Relaxed structures: SnS2

In SnS2, every S atom was replaced by O, Se or Te. Each began in the structure of SnS2, and the atoms and the lattice relaxed within its symmetry.

SnO2 (P-3m1), relaxed in PBE+D3(BJ) (GPAW):
{"group": "P-3m1", "cell": {"a": 3.209, "c": 4.575}, "sites": [["O", "2d", "1/3", "2/3", 0.2201], ["Sn", "1a", 0, 0, 0]]}

SnTe2 (P-3m1), relaxed in PBE+D3(BJ) (GPAW):
{"group": "P-3m1", "cell": {"a": 4.281, "c": 5.693}, "sites": [["Sn", "1a", 0, 0, 0], ["Te", "2d", "1/3", "2/3", 0.3072]]}

SnSe2 (P-3m1), held on the lattice of SnS2, relaxed in PBE+D3(BJ) (GPAW):
{"group": "P-3m1", "cell": {"a": 3.665, "c": 5.803}, "sites": [["Se", "2d", "1/3", "2/3", 0.2805], ["Sn", "1a", 0, 0, 0]]}
